Computed properties of Mg3Cd3Te5S (P31m)

Mg3Cd3Te5S was built from MgCdSe2 (P3m1; itself made from CdSe by substitution) by replacing Se by S, then replacing 83.3% of the S by Te in an ordered pattern.

Method
Structure relaxed by PBE in the program VASP. Also run on that structure: the hybrid HSE06@PBE (GPAW). Relaxed separately: the machine-learned potential PET-MAD-S 1.6+D3(BJ).

Computing times, on virtual CPUs of a shared server
Method | k-points | One run
PBE (VASP) | 4×4×4 | not given
HSE06@PBE (GPAW) | 2×2×2 | 1.9 min on 4 CPUs
PET-MAD-S 1.6+D3(BJ) | n/a | under 1 s on 1 CPU
One run is the wall time to compute the 12-atom cell from scratch, at fixed geometry with those k-points, plus any analysis of its bands, orbitals and charges, which differs between methods.

Spin-orbit coupling is left out of the properties listed below, though the crystal holds Te. The formation energy's elemental references include the S8 molecule.

Structure
The crystal is trigonal (P31m). Its primitive cell in extended XYZ format, in Å:
12
Lattice="0 0 7.4143 0 7.8774 0 -6.8221 -3.9387 0" pbc="T T T"
Mg -6.617 -3.82 3.609
Mg -4.548 -0.237 3.609
Mg -2.479 4.057 3.609
Te -6.764 -3.905 6.439
Te -4.548 -0.067 6.439
Te -2.332 3.972 6.439
Te -2.274 1.313 2.855
Te 0 5.252 2.855
S -4.548 -2.626 2.857
Cd -4.548 -2.626 0.245
Cd -2.274 1.313 0.003
Cd 0 5.252 0.003

Properties
Property | Method and value
Band gap (eV) | PBE gives 1.27, HSE06@PBE gives 1.99
Formation energy (eV/atom) | PBE gives −0.722, PET-MAD-S 1.6+D3(BJ) gives −0.883
Volume per atom (Å³) | PBE gives 33.20, PET-MAD-S 1.6+D3(BJ) gives 31.79
Bulk modulus (GPa) | PET-MAD-S 1.6+D3(BJ) gives 42

In PBE the gap is direct in this ordered cell; the valence edge is mainly Te p; the conduction edge is mainly Te s and Cd s.

Stability
At 0 K, PET-MAD-S 1.6+D3(BJ) finds no imaginary vibration at the zone centre.